Relaxed structures: TaNi2Ga

In TaNi2Ga, every Ni atom was replaced by Cu, Ru or Pt. Each began in the structure of TaNi2Ga, and the atoms and the lattice relaxed within its symmetry.

TaCu2Ga (Fm-3m), relaxed in LDA (GPAW):
{"group": "Fm-3m", "cell": {"a": 5.973}, "sites": [["Cu", "8c", 0.25, 0.25, 0.25], ["Ga", "4a", 0, 0, 0], ["Ta", "4b", 0, 0, 0.5]]}

TaRu2Ga (Fm-3m), relaxed in PBEsol (VASP):
{"group": "Fm-3m", "cell": {"a": 6.128}, "sites": [["Ga", "4a", 0, 0, 0], ["Ru", "8c", 0.25, 0.25, 0.25], ["Ta", "4b", 0, 0, 0.5]]}

TaRu2Ga (Fm-3m), relaxed in LDA (GPAW):
{"group": "Fm-3m", "cell": {"a": 6.083}, "sites": [["Ga", "4a", 0, 0, 0], ["Ru", "8c", 0.25, 0.25, 0.25], ["Ta", "4b", 0, 0, 0.5]]}

TaPt2Ga (Fm-3m), unstable to distortion according to a learned potential, relaxed in LDA (GPAW):
{"group": "Fm-3m", "cell": {"a": 6.274}, "sites": [["Ga", "4a", 0, 0, 0], ["Pt", "8c", 0.25, 0.25, 0.25], ["Ta", "4b", 0, 0, 0.5]]}

TaRu2Ga (Fm-3m), held on the lattice of TaNi2Ga, relaxed in PBEsol (VASP):
{"group": "Fm-3m", "cell": {"a": 5.906}, "sites": [["Ga", "4a", 0, 0, 0], ["Ru", "8c", 0.25, 0.25, 0.25], ["Ta", "4b", 0, 0, 0.5]]}

TaRu2Ga (Fm-3m), held on the lattice of TaNi2Ga, relaxed in LDA (GPAW):
{"group": "Fm-3m", "cell": {"a": 5.855}, "sites": [["Ga", "4a", 0, 0, 0], ["Ru", "8c", 0.25, 0.25, 0.25], ["Ta", "4b", 0, 0, 0.5]]}
